Relaxed structures: SnS2

In SnS2, one Sn atom in 8 was replaced by Be, Ca or Lu. All runs used one cell of 24 atoms, in which the atoms and the lattice relaxed.

SnS2 (I41/amd), relaxed in PBEsol (GPAW):
{"group": "I4_1/amd", "origin": 2, "cell": {"a": 7.319, "c": 10.335}, "sites": [["S", "16h", 0, 0.0033, 0.7514], ["Sn", "8c", 0, 0, 0]]}

SnS2 (I41/amd), relaxed in vdW-DF3-opt1 (Quantum ESPRESSO):
{"group": "I4_1/amd", "origin": 2, "cell": {"a": 7.35, "c": 10.381}, "sites": [["S", "16h", 0, 0.0018, 0.7507], ["Sn", "8c", 0, 0, 0]]}

Be substituting for Sn in SnS2 (I41/amd), 1 in 8, relaxed in PBEsol (GPAW):
24
Lattice="0 5.1495 -5.1495 -0.0848 5.3403 5.3403 9.9975 -0.0926 -0.0926" pbc="T T T"
S 1.299 3.824 -3.836
Sn 3.841 3.927 -3.814
Sn 8.772 6.434 -1.364
S 6.139 6.461 -1.358
S 1.299 1.315 -1.327
S 8.749 3.831 -1.32
S 3.884 3.898 -1.253
Sn 3.841 1.337 -1.224
Sn 1.303 3.931 -1.22
S 1.386 6.527 -1.155
S 7.126 0.665 0.664
S 8.719 6.347 1.196
S 3.791 1.304 1.303
S 6.139 3.794 1.31
Sn 8.772 3.787 1.283
S 6.411 9.209 1.324
S 1.386 3.996 1.376
Sn 1.288 6.571 1.42
S 3.92 6.703 1.552
Be 5.723 1.795 1.794
Sn 6.247 3.8 3.798
S 8.778 3.917 3.915
S 3.747 4.092 4.09
S 6.411 6.475 4.058

Be substituting for Sn in SnS2 (I41/amd), 1 in 8, relaxed in r2SCAN (VASP):
24
Lattice="0 5.1315 -5.1315 -0.0781 5.4106 5.4106 10.2101 -0.0859 -0.0859" pbc="T T T"
S 1.359 3.812 -3.814
Sn 3.898 3.913 -3.805
Sn 9.012 6.513 -1.377
S 1.359 1.319 -1.321
S 9.015 3.864 -1.269
S 6.334 6.498 -1.319
Sn 3.898 1.328 -1.22
Sn 1.332 3.949 -1.185
S 3.916 3.89 -1.243
S 1.423 6.549 -1.094
S 7.167 0.663 0.661
S 8.956 6.346 1.213
S 3.892 1.31 1.308
S 6.334 3.814 1.365
Sn 9.012 3.756 1.38
S 1.423 4.039 1.416
S 6.485 9.279 1.406
Sn 1.296 6.615 1.482
S 3.961 6.77 1.637
Be 5.829 1.832 1.83
Sn 6.408 3.845 3.843
S 8.909 4.031 4.03
S 6.485 6.539 4.146
S 3.893 4.156 4.155

Ca substituting for Sn in SnS2 (I41/amd), 1 in 8, relaxed in PBEsol (GPAW):
{"group": "P2/m", "cell": {"a": 7.45, "b": 7.228, "c": 10.684, "beta": 94.74}, "sites": [["Ca", "1a", 0, 0, 0], ["S", "2m", 0.0319, 0, 0.7375], ["S", "2m", 0.4831, 0, 0.2419], ["S", "2n", 0.0255, 0.5, 0.7379], ["S", "2n", 0.4841, 0.5, 0.2593], ["S", "4o", 0.2507, 0.252, 0.5004], ["S", "4o", 0.2714, 0.2619, 0.9792], ["Sn", "1d", 0.5, 0, 0], ["Sn", "1f", 0, 0.5, 0.5], ["Sn", "1h", 0.5, 0.5, 0.5], ["Sn", "4o", 0.2716, 0.2485, 0.7421]]}

Ca substituting for Sn in SnS2 (I41/amd), 1 in 8, relaxed in vdW-DF3-opt1 (Quantum ESPRESSO):
{"group": "P2/m", "cell": {"a": 7.447, "b": 7.267, "c": 10.653, "beta": 94.02}, "sites": [["Ca", "1a", 0, 0, 0], ["S", "2m", 0.0238, 0, 0.7374], ["S", "2m", 0.4856, 0, 0.2442], ["S", "2n", 0.0186, 0.5, 0.7409], ["S", "2n", 0.4863, 0.5, 0.2572], ["S", "4o", 0.2503, 0.2505, 0.4999], ["S", "4o", 0.269, 0.2629, 0.9842], ["Sn", "1d", 0.5, 0, 0], ["Sn", "1f", 0, 0.5, 0.5], ["Sn", "1h", 0.5, 0.5, 0.5], ["Sn", "4o", 0.2664, 0.2483, 0.7444]]}

Ca substituting for Sn in SnS2 (I41/amd), 1 in 8, relaxed in r2SCAN (VASP):
{"group": "P2/m", "cell": {"a": 7.523, "b": 7.32, "c": 10.773, "beta": 94.55}, "sites": [["Ca", "1a", 0, 0, 0], ["S", "2m", 0.0358, 0, 0.7383], ["S", "2m", 0.4869, 0, 0.2415], ["S", "2n", 0.0287, 0.5, 0.7363], ["S", "2n", 0.4876, 0.5, 0.2611], ["S", "4o", 0.2511, 0.2559, 0.5016], ["S", "4o", 0.2723, 0.2576, 0.9775], ["Sn", "1d", 0.5, 0, 0], ["Sn", "1f", 0, 0.5, 0.5], ["Sn", "1h", 0.5, 0.5, 0.5], ["Sn", "4o", 0.2716, 0.2487, 0.7418]]}

Lu substituting for Sn in SnS2 (I41/amd), 1 in 8, spin-polarized, relaxed in PBEsol (GPAW):
{"group": "P2/m", "cell": {"a": 7.392, "b": 7.256, "c": 10.423, "beta": 91.38}, "sites": [["Lu", "1a", 0, 0, 0], ["S", "2m", 0.0112, 0, 0.7439], ["S", "2m", 0.4994, 0, 0.2466], ["S", "2n", 0.009, 0.5, 0.7461], ["S", "2n", 0.4988, 0.5, 0.2545], ["S", "4o", 0.25, 0.2526, 0.5012], ["S", "4o", 0.2591, 0.2542, 0.9938], ["Sn", "1d", 0.5, 0, 0], ["Sn", "1f", 0, 0.5, 0.5], ["Sn", "1h", 0.5, 0.5, 0.5], ["Sn", "4o", 0.2548, 0.2496, 0.7483]]}

Lu substituting for Sn in SnS2 (I41/amd), 1 in 8, spin-polarized, relaxed in r2SCAN (VASP):
{"group": "P2/m", "cell": {"a": 7.476, "b": 7.325, "c": 10.532, "beta": 91.52}, "sites": [["Lu", "1a", 0, 0, 0], ["S", "2m", 0.0166, 0, 0.7447], ["S", "2m", 0.4983, 0, 0.7547], ["S", "2n", 0.0138, 0.5, 0.7441], ["S", "2n", 0.4987, 0.5, 0.7436], ["S", "4o", 0.2502, 0.256, 0.5025], ["S", "4o", 0.2604, 0.2509, 0.9914], ["Sn", "1d", 0.5, 0, 0], ["Sn", "1f", 0, 0.5, 0.5], ["Sn", "1h", 0.5, 0.5, 0.5], ["Sn", "4o", 0.2563, 0.2495, 0.7478]]}
